Crystal record: Ta2Nb2W4BC3 (Cm)

This crystal was modelled from TaNbW2C2 (Pm; itself made from Ta2C by substitution) by replacing 25% of the C by B in an ordered pattern.

Method
The DFT code relaxed the cell in r2SCAN, with the DFT code's soft PAW datasets, plane waves to 500 eV, Gaussian smearing of 0.1 eV. A copy was also relaxed with the hybrid HSE06 and PBEsol.

Computing times, on virtual CPUs of a shared AMD EPYC server
Method | k-points | One run
r2SCAN | 7×7×7 | 2.5 min on 1 CPU
PBEsol | 7×7×7 | 95 s on 1 CPU
r2SCAN+D3(BJ)-ATM | 7×7×7 | 2 min on 1 CPU
HSE06 | 7×7×7 | 1.7 min on 8 CPUs
One run is the wall time to compute the 12-atom cell from scratch, at fixed geometry with those k-points, plus any analysis of its bands, orbitals and charges, which differs between methods.

The formation energy's elemental references include diamond-cubic C. HSE06 tends to make a metal's bands too wide and its moments too large, so a GGA is often nearer to measurement. The density of states is a broadened average over interpolated bands, and can be 20% or more from the value at the Fermi level itself.

Properties
Property | r2SCAN | HSE06 | PBEsol
Formation energy (eV/atom) | −0.390 | −0.414 | −0.380
Volume per atom (Å³) | 13.26 | 13.14 | 13.08
Bulk modulus (GPa) | n/a | n/a | 282
Density of states within 0.4 eV of E_F (states/eV per atom) | 0.36 | 0.30 | 0.37

It has no band gap in r2SCAN, and the states at the Fermi level are mainly W d and Nb d. It has none in HSE06 either.

Stability
At 0 K, r2SCAN finds no imaginary vibration at the zone centre. Its r2SCAN energy of mixing from TaNbW2C2 and TaNbW2B2 in the Pm structure is −29 meV/atom.

Structure
The crystal is monoclinic (Cm). Its primitive cell in POSCAR format:
Ta2Nb2W4BC3
1.0
-4.7996 3.0966 -0.0085
4.7996 3.0966 0.0085
-0.0089 -3.0966 -5.3546
B C Nb Ta W
1 3 2 2 4
Direct
0.2502 0.2493 0.9995
0.7489 0.7491 0.998
0.75 0.7514 0.5017
0.2503 0.2517 0.5017
0.5486 0.2844 0.333
0.0448 0.7853 0.3301
0.951 0.2161 0.6671
0.4541 0.7154 0.6695
0.4642 0.709 0.1699
0.961 0.2057 0.1699
0.5401 0.2929 0.8297
0.0369 0.7896 0.8297